Zr3GaN (Cmcm)

The starting structure is a calculated one, made by putting other elements into a structure from the Materials Project or the Crystallography Open Database and relaxing it with the learned potential PET-OMat.

Method
r2SCAN: meta-GGA DFT (our DFT code), gave the structure
HSE06: hybrid DFT (our DFT code), at the r2SCAN geometry
PBEsol: plane-wave DFT (our DFT code), relaxed for itself

Computing times, on virtual CPUs of a shared Intel Xeon server
Method | k-points | One run
r2SCAN (our DFT code) | 10×10×4 | 2.6 min on 1 CPU
r2SCAN (VASP) | 10×10×4 | not given
PBEsol (our DFT code) | 10×10×4 | 2.1 min on 1 CPU
r2SCAN+D3(BJ)-ATM (our DFT code) | 10×10×4 | 4.2 min on 4 CPUs
HSE06 (our DFT code) | 10×10×4 | 1.7 min on 12 CPUs
One run is the wall time to compute the 10-atom cell from scratch, at fixed geometry with those k-points, plus any analysis of its bands, orbitals and charges, which differs between methods.

HSE06 tends to make a metal's bands too wide and its moments too large, so a GGA is often nearer to measurement. The density of states is a broadened average over interpolated bands, and can be 20% or more from the value at the Fermi level itself.

Structure
The crystal is orthorhombic (Cmcm). Its primitive cell in JSON:
{"lattice_angstrom": [[1.6984, -5.7105, 0.0], [1.6984, 5.7105, 0.0], [0.0, 0.0, 8.8458]], "species": ["N", "N", "Ga", "Ga", "Zr", "Zr", "Zr", "Zr", "Zr", "Zr"], "fractional": [[0.0, 0.0, 0.0], [0.0, 0.0, 0.5], [0.2531, 0.7469, 0.25], [0.7469, 0.2531, 0.75], [0.9487, 0.0513, 0.25], [0.0513, 0.9487, 0.75], [0.627, 0.373, 0.0475], [0.373, 0.627, 0.9525], [0.373, 0.627, 0.5475], [0.627, 0.373, 0.4525]]}

Properties
Property | Method and value
Formation energy (eV/atom) | r2SCAN gives −1.197, PBEsol gives −1.173
Volume per atom (Å³) | r2SCAN gives 17.16, PBEsol gives 16.72
Bulk modulus (GPa) | PBEsol gives 153
Density of states at E_F (states/eV per atom) | r2SCAN gives 0.53, HSE06 gives 0.41, PBEsol gives 0.61
Shear modulus (GPa) | PBEsol gives 93
Debye temperature from elasticity (K) | PBEsol gives 467

It has no band gap in r2SCAN, and the states at the Fermi level are mainly Zr d. It has none in HSE06 either.

Stability
At 0 K, PBEsol finds no imaginary vibration at the zone centre.